Relaxed structures: ZnAl2O4

In ZnAl2O4, every Al atom was replaced by Sc, Ga or In. Each began in the structure of ZnAl2O4, and the atoms and the lattice relaxed within its symmetry.

ZnSc2O4 (Fd-3m), relaxed in LDA (VASP):
{"group": "Fd-3m", "origin": 2, "cell": {"a": 8.621}, "sites": [["O", "32e", 0.0083, 0.0083, 0.7417], ["Sc", "16d", 0, 0, 0.5], ["Zn", "8a", 0.125, 0.125, 0.125]]}

ZnGa2O4 (Fd-3m), relaxed in LDA (VASP):
{"group": "Fd-3m", "origin": 2, "cell": {"a": 8.267}, "sites": [["Ga", "16d", 0, 0, 0.5], ["O", "32e", 0.0112, 0.0112, 0.7388], ["Zn", "8a", 0.125, 0.125, 0.125]]}

ZnIn2O4 (Fd-3m), relaxed in LDA (VASP):
{"group": "Fd-3m", "origin": 2, "cell": {"a": 8.843}, "sites": [["In", "16d", 0, 0, 0.5], ["O", "32e", 0.0053, 0.0053, 0.7447], ["Zn", "8a", 0.125, 0.125, 0.125]]}

ZnGa2O4 (Fd-3m), held on the lattice of ZnAl2O4, relaxed in LDA (VASP):
{"group": "Fd-3m", "origin": 2, "cell": {"a": 8.026}, "sites": [["Ga", "16d", 0, 0, 0.5], ["O", "32e", 0.0102, 0.0102, 0.7398], ["Zn", "8a", 0.125, 0.125, 0.125]]}
